Relaxed structures: KNbO3

In KNbO3, one O atom in 18 (6-fold site) was replaced by H, As or Br. All runs used one cell of 30 atoms, in which the atoms and the lattice relaxed.

H substituting for O (6-fold site) in KNbO3 (Amm2), 1 in 18, relaxed in r2SCAN:
{"group": "C2/m", "cell": {"a": 11.363, "b": 7.969, "c": 9.025, "beta": 109.27}, "sites": [["H", "2c", 0, 0, 0.5], ["K", "4g", 0, 0.2503, 0], ["K", "8j", 0.165, 0.2477, 0.6658], ["Nb", "4i", 0.0819, 0.5, 0.3363], ["Nb", "4i", 0.0899, 0, 0.3201], ["Nb", "4i", 0.2453, 0.5, 0.0079], ["O", "2d", 0, 0.5, 0.5], ["O", "4e", 0.25, 0.25, 0], ["O", "4i", 0.0834, 0, 0.8284], ["O", "4i", 0.0834, 0.5, 0.8333], ["O", "4i", 0.1651, 0.5, 0.1672], ["O", "4i", 0.1662, 0, 0.1646], ["O", "4i", 0.2478, 0, 0.5004], ["O", "8j", 0.0826, 0.2485, 0.3357]]}

H substituting for O (6-fold site) in KNbO3 (Amm2), 1 in 18, relaxed in PBEsol:
{"group": "C2/m", "cell": {"a": 11.327, "b": 7.948, "c": 8.991, "beta": 109.19}, "sites": [["H", "2c", 0, 0, 0.5], ["K", "4g", 0, 0.2506, 0], ["K", "8j", 0.1648, 0.2477, 0.6658], ["Nb", "4i", 0.0821, 0.5, 0.336], ["Nb", "4i", 0.0896, 0, 0.3204], ["Nb", "4i", 0.2456, 0.5, 0.0073], ["O", "2d", 0, 0.5, 0.5], ["O", "4e", 0.25, 0.25, 0], ["O", "4i", 0.0835, 0.5, 0.8332], ["O", "4i", 0.0835, 0, 0.8279], ["O", "4i", 0.1649, 0.5, 0.1676], ["O", "4i", 0.1662, 0, 0.1638], ["O", "4i", 0.2476, 0, 0.5004], ["O", "8j", 0.0825, 0.2483, 0.3359]]}

H substituting for O (6-fold site) in KNbO3 (Amm2), 1 in 18, relaxed in r2SCAN+D3(BJ)-ATM:
{"group": "C2/m", "cell": {"a": 11.337, "b": 7.955, "c": 9.0, "beta": 109.18}, "sites": [["H", "2c", 0, 0, 0.5], ["K", "4g", 0, 0.2503, 0], ["K", "8j", 0.1651, 0.2479, 0.6659], ["Nb", "4i", 0.0819, 0.5, 0.3361], ["Nb", "4i", 0.0896, 0, 0.3206], ["Nb", "4i", 0.2454, 0.5, 0.0075], ["O", "2d", 0, 0.5, 0.5], ["O", "4e", 0.25, 0.25, 0], ["O", "4i", 0.0835, 0.5, 0.8332], ["O", "4i", 0.0835, 0, 0.828], ["O", "4i", 0.1649, 0.5, 0.1672], ["O", "4i", 0.166, 0, 0.1644], ["O", "4i", 0.2476, 0, 0.5006], ["O", "8j", 0.0825, 0.2484, 0.336]]}

As substituting for O (6-fold site) in KNbO3 (Amm2), 1 in 18, spin-polarized, relaxed in r2SCAN:
30
Lattice="3.8446 -1.0127 6.4477 3.8446 1.0127 -6.4477 0 10.2012 -4.7309" pbc="T T T"
Nb 1.922 10.586 -7.863
Nb 5.767 10.675 -7.917
K 3.616 6.971 -7.195
O 3.816 4.274 -7.016
O 1.922 9.321 -6.615
As 5.767 8.898 -6.301
O 1.922 5.535 -5.551
K 0.179 9.977 -4.434
K 3.665 9.977 -4.434
O 3.801 7.008 -4.32
Nb 5.767 6.784 -4.077
Nb 1.922 6.677 -3.911
O 3.828 0.81 -3.512
K 3.839 3.52 -3.43
O 5.767 8.464 -3.059
O 1.922 8.475 -3.025
O 5.767 5.504 -2.82
O 1.922 5.479 -2.588
O 1.922 2.041 -1.99
O 5.767 1.997 -1.991
K 4.074 5.959 -0.747
O 3.873 3.261 -0.568
Nb 1.922 2.986 -0.269
Nb 5.767 2.887 -0.194
O 1.922 4.692 0.688
O 5.767 1.576 1.01
O 1.922 1.74 1.016
O 3.888 5.995 2.128
O 3.861 -0.203 2.936
K 3.851 2.507 3.017

As substituting for O (6-fold site) in KNbO3 (Amm2), 1 in 18, spin-polarized, relaxed in PBEsol:
30
Lattice="3.8441 -0.9521 6.3777 3.8441 0.9521 -6.3777 0 10.0768 -4.6031" pbc="T T T"
Nb 5.766 10.524 -7.762
Nb 1.922 10.452 -7.724
K 3.618 6.87 -7.075
O 3.815 4.181 -6.911
O 1.922 9.185 -6.477
As 5.766 8.748 -6.152
O 1.922 5.449 -5.455
K 0.177 9.865 -4.333
K 3.667 9.865 -4.333
O 3.8 6.906 -4.216
Nb 5.766 6.701 -3.991
Nb 1.922 6.584 -3.816
O 3.833 0.779 -3.477
K 3.848 3.47 -3.373
O 5.766 8.385 -2.982
O 1.922 8.37 -2.926
O 5.766 5.424 -2.724
O 1.922 5.383 -2.492
O 1.922 2.021 -1.97
O 5.766 1.949 -1.938
K 4.07 5.918 -0.697
O 3.873 3.229 -0.534
Nb 1.922 2.965 -0.253
Nb 5.766 2.863 -0.161
O 1.922 4.658 0.719
O 1.922 1.712 1.027
O 5.766 1.556 1.05
O 3.888 5.954 2.162
O 3.856 -0.173 2.901
K 3.84 2.518 3.005

Br substituting for O (6-fold site) in KNbO3 (Amm2), 1 in 18, relaxed in r2SCAN:
30
Lattice="3.9807 -0.3414 5.8955 3.9807 0.3414 -5.8955 0 9.08 -3.4566" pbc="T T T"
O 3.982 3.321 -6.084
K 3.777 6.099 -6.076
O 1.99 7.971 -5.103
Br 5.971 7.641 -4.977
O 5.971 4.621 -4.588
O 1.99 4.721 -4.597
O 3.984 0.356 -3.196
K 3.928 3.105 -3.129
O 3.97 5.917 -3.088
Nb 5.971 5.774 -2.981
Nb 1.99 5.888 -2.979
O 1.99 7.645 -2.143
O 5.971 7.445 -1.935
O 1.99 1.713 -1.672
O 5.971 1.685 -1.746
O 5.971 4.491 -1.665
O 1.99 4.612 -1.58
Nb 5.971 8.838 -0.55
Nb 1.99 3.02 -0.236
O 3.98 2.979 -0.188
K 4.184 5.757 -0.181
K 0.08 0.08 -0.093
K 3.9 0.08 -0.093
Nb 5.971 2.829 -0.086
O 1.99 1.491 1.221
O 5.971 1.473 1.159
Nb 1.99 0.181 2.562
O 3.978 0.015 2.7
K 4.033 2.764 2.767
O 3.992 5.575 2.808

Br substituting for O (6-fold site) in KNbO3 (Amm2), 1 in 18, relaxed in r2SCAN+D3(BJ)-ATM:
30
Lattice="3.9732 -0.3099 5.868 3.9732 0.3099 -5.868 0 9.013 -3.3958" pbc="T T T"
O 3.975 3.275 -6.046
K 3.781 6.047 -6.045
O 1.987 7.862 -5.005
Br 5.96 7.574 -4.905
O 1.987 4.671 -4.57
O 5.96 4.572 -4.549
O 3.975 0.327 -3.162
K 3.917 3.076 -3.103
O 3.964 5.884 -3.065
Nb 1.987 5.872 -2.974
Nb 5.96 5.73 -2.947
O 1.987 7.597 -2.082
O 5.96 7.383 -1.868
O 5.96 1.662 -1.72
O 1.987 1.681 -1.649
O 5.96 4.445 -1.635
O 1.987 4.586 -1.573
Nb 5.96 8.775 -0.483
Nb 1.987 3.014 -0.23
O 3.972 2.965 -0.178
K 4.165 5.737 -0.177
K 0.076 0.08 -0.081
K 3.897 0.08 -0.081
Nb 5.96 2.816 -0.069
O 1.987 1.497 1.223
O 5.96 1.457 1.181
Nb 1.987 0.192 2.564
O 3.971 0.017 2.706
K 4.029 2.767 2.765
O 3.983 5.574 2.803
